Relaxed structures: Co2InSb

A uniaxial stress strained Co2InSb along [001]. Positive strain is tensile. Indices refer to the conventional cell of the ordered crystal (P21). The atoms and the rest of the lattice relaxed, so that the only stress is the imposed one.

Co2InSb (P21), relaxed in r2SCAN (VASP):
{"group": "P2_1", "cell": {"a": 4.963, "b": 4.949, "c": 5.017, "beta": 93.5}, "sites": [["Co", "2a", 0.1219, 0.8583, 0.8773], ["Co", "2a", 0.4056, 0.6379, 0.3449], ["In", "2a", 0.0804, 0.3395, 0.6511], ["Sb", "2a", 0.4078, 0.1643, 0.173]]}

Co2InSb (P21), -1.5% uniaxial strain along [001], relaxed in r2SCAN (VASP):
{"group": "P2_1", "cell": {"a": 4.942, "b": 4.974, "c": 4.988, "beta": 93.14}, "sites": [["Co", "2a", 0.1254, 0.1417, 0.8764], ["Co", "2a", 0.3436, 0.8623, 0.4052], ["In", "2a", 0.3488, 0.6596, 0.9204], ["Sb", "2a", 0.1717, 0.3365, 0.4083]]}

Co2InSb (P21), -1.5% uniaxial strain along [001], relaxed in PBEsol (VASP):
{"group": "P2_1", "cell": {"a": 4.908, "b": 4.948, "c": 4.962, "beta": 92.86}, "sites": [["Co", "2a", 0.1276, 0.1432, 0.8798], ["Co", "2a", 0.3436, 0.8603, 0.4049], ["In", "2a", 0.3489, 0.6595, 0.9194], ["Sb", "2a", 0.1701, 0.337, 0.4077]]}

Co2InSb (P21), -0.75% uniaxial strain along [001], relaxed in r2SCAN (VASP):
{"group": "P2_1", "cell": {"a": 4.975, "b": 4.962, "c": 4.98, "beta": 93.32}, "sites": [["Co", "2a", 0.1226, 0.8583, 0.876], ["Co", "2a", 0.4055, 0.6378, 0.3442], ["In", "2a", 0.08, 0.3399, 0.6511], ["Sb", "2a", 0.4081, 0.1639, 0.1723]]}

Co2InSb (P21), -0.75% uniaxial strain along [001], relaxed in PBEsol (VASP):
{"group": "P2_1", "cell": {"a": 4.945, "b": 4.935, "c": 4.948, "beta": 93.04}, "sites": [["Co", "2a", 0.1262, 0.6432, 0.8808], ["Co", "2a", 0.344, 0.3602, 0.4053], ["In", "2a", 0.3492, 0.16, 0.9192], ["Sb", "2a", 0.1706, 0.8366, 0.4076]]}

Co2InSb (P21), +0.75% uniaxial strain along [001], relaxed in r2SCAN (VASP):
{"group": "P2_1", "cell": {"a": 4.952, "b": 4.937, "c": 5.055, "beta": 93.68}, "sites": [["Co", "2a", 0.1214, 0.8583, 0.8786], ["Co", "2a", 0.4056, 0.6381, 0.3458], ["In", "2a", 0.0809, 0.339, 0.6511], ["Sb", "2a", 0.4075, 0.1646, 0.1738]]}

Co2InSb (P21), +0.75% uniaxial strain along [001], relaxed in PBEsol (VASP):
{"group": "P2_1", "cell": {"a": 4.925, "b": 4.911, "c": 5.02, "beta": 93.39}, "sites": [["Co", "2a", 0.1175, 0.8568, 0.8766], ["Co", "2a", 0.4057, 0.64, 0.3453], ["In", "2a", 0.0815, 0.3391, 0.6506], ["Sb", "2a", 0.4074, 0.1641, 0.1718]]}

Co2InSb (P21), +1.5% uniaxial strain along [001], relaxed in r2SCAN (VASP):
{"group": "P2_1", "cell": {"a": 4.943, "b": 4.924, "c": 5.093, "beta": 93.85}, "sites": [["Co", "2a", 0.121, 0.8583, 0.88], ["Co", "2a", 0.4055, 0.6382, 0.3468], ["In", "2a", 0.0815, 0.3385, 0.6513], ["Sb", "2a", 0.4072, 0.165, 0.1746]]}

Co2InSb (P21), +1.5% uniaxial strain along [001], relaxed in PBEsol (VASP):
{"group": "P2_1", "cell": {"a": 4.916, "b": 4.898, "c": 5.057, "beta": 93.56}, "sites": [["Co", "2a", 0.117, 0.8568, 0.878], ["Co", "2a", 0.4057, 0.6401, 0.3462], ["In", "2a", 0.082, 0.3387, 0.6506], ["Sb", "2a", 0.4072, 0.1644, 0.1726]]}

Co2InSb (P21), +1.5% uniaxial strain along [001], other dimensions held, relaxed in r2SCAN (VASP):
{"group": "P2_1", "cell": {"a": 4.963, "b": 4.949, "c": 5.092, "beta": 93.55}, "sites": [["Co", "2a", 0.1229, 0.8592, 0.8797], ["Co", "2a", 0.4053, 0.6375, 0.3476], ["In", "2a", 0.0813, 0.3382, 0.6517], ["Sb", "2a", 0.4074, 0.165, 0.1746]]}

Co2InSb (P21), +1.5% uniaxial strain along [001], other dimensions held, relaxed in PBEsol (VASP):
{"group": "P2_1", "cell": {"a": 4.936, "b": 4.923, "c": 5.057, "beta": 93.26}, "sites": [["Co", "2a", 0.1187, 0.8575, 0.8776], ["Co", "2a", 0.4055, 0.6396, 0.3468], ["In", "2a", 0.0818, 0.3385, 0.651], ["Sb", "2a", 0.4072, 0.1644, 0.1725]]}
